HfTiC (Cmmm)

The starting structure is that of Ti2N (P4_2/mnm), with half of the Ti replaced by Hf and N replaced by C in one ordered arrangement.

Structure relaxed by PBE in the program VASP. Relaxed separately: the machine-learned potential MACE-MPA-0.

Computing times, on virtual CPUs of a shared server
Method | k-points | One run
PBE (VASP) | 7×7×11 | 5.3 min on 1 CPU
MACE-MPA-0 | n/a | under 1 s on 1 CPU
One run is the wall time to compute the 6-atom cell from scratch, at fixed geometry with those k-points, plus any analysis of its bands, orbitals and charges, which differs between methods.

The density of states is a broadened average over interpolated bands, and can be 20% or more from the value at the Fermi level itself. The formation energy's elemental references include diamond-cubic C.

The crystal is orthorhombic (Cmmm). Its primitive cell in POSCAR format:
HfTiC
1.0
3.8516 -3.5367 0
3.8516 3.5367 0
0 0 3.2571
C Ti Hf
2 2 2
Direct
0.5 0.5 0.5
0 0 0
0.3015 0.6985 0
0.6985 0.3015 0
0.7952 0.7952 0.5
0.2048 0.2048 0.5

Property | PBE | MACE-MPA-0
Formation energy (eV/atom) | −0.676 | −0.655
Volume per atom (Å³) | 14.79 | 14.64
Bulk modulus (GPa) | 180 | 182
Density of states at E_F (states/eV per atom) | 0.60 | n/a
Shear modulus (GPa) | 106 | 94
Highest phonon at Γ (cm⁻¹) | 643 | 524

It has no band gap in PBE, and the states at the Fermi level are mainly Ti d and Hf d.

At 0 K, PBE finds no imaginary vibration at the zone centre.